Orthorhombic Hg2SSe from first principles

Hg2SSe was modelled from Cd2SSe (Pmc21; itself made from CdS by substitution) by replacing Cd by Hg.

We optimised the atoms and lattice with plane-wave PBEsol in VASP, keeping the symmetry. For comparison we relaxed it with the machine-learned potential PET-OMat-S+D3(BJ).

Computing times, on virtual CPUs of a shared server
Method | k-points | One run
PBEsol (VASP) | 6×4×4 | 1.9 min on 1 CPU
LAK (VASP) | 6×4×4 | 4.1 min on 2 CPUs
PET-OMat-S+D3(BJ) | n/a | under 1 s on 1 CPU
One run is the wall time to compute the 8-atom cell from scratch, at fixed geometry with those k-points, plus any analysis of its bands, orbitals and charges, which differs between methods.

The formation energy's elemental references include the S8 molecule.

data_Hg2SSe
_symmetry_space_group_name_H-M 'Pmc21'
_symmetry_Int_Tables_number 26
_cell_length_a 4.252
_cell_length_b 7.371
_cell_length_c 6.953
_cell_angle_alpha 90
_cell_angle_beta 90
_cell_angle_gamma 90
loop_
_atom_site_label
_atom_site_fract_x
_atom_site_fract_y
_atom_site_fract_z
S1 0.5 0.1642 0.1225
Se1 0 0.668 0.1249
Hg1 0.5 0.1591 0.4899
Hg2 0 0.325 0.0087

Hg has 2 S at 2.55 to 2.56 and 2 Se at 2.65 to 2.67 Å.

At 0 K, PBEsol finds no imaginary vibration at the zone centre.

Method | Formation energy (eV/atom) | Volume per atom (Å³) | Bulk modulus (GPa) | Highest TO phonon at Γ (cm⁻¹)
PBEsol | −0.180 | 27.24 | 55 | 259
PET-OMat-S+D3(BJ) | −0.170 | 27.72 | 51 | 254

It has no band gap in PBEsol. In GPAW, PBEsol gives a formation energy of −0.221 eV/atom. The force field Stillinger-Weber disagrees on the highest TO phonon at Γ, giving 342 cm⁻¹.

A sample of this composition has been made, with a cell that fits F-43m (Voronin et al., 2001).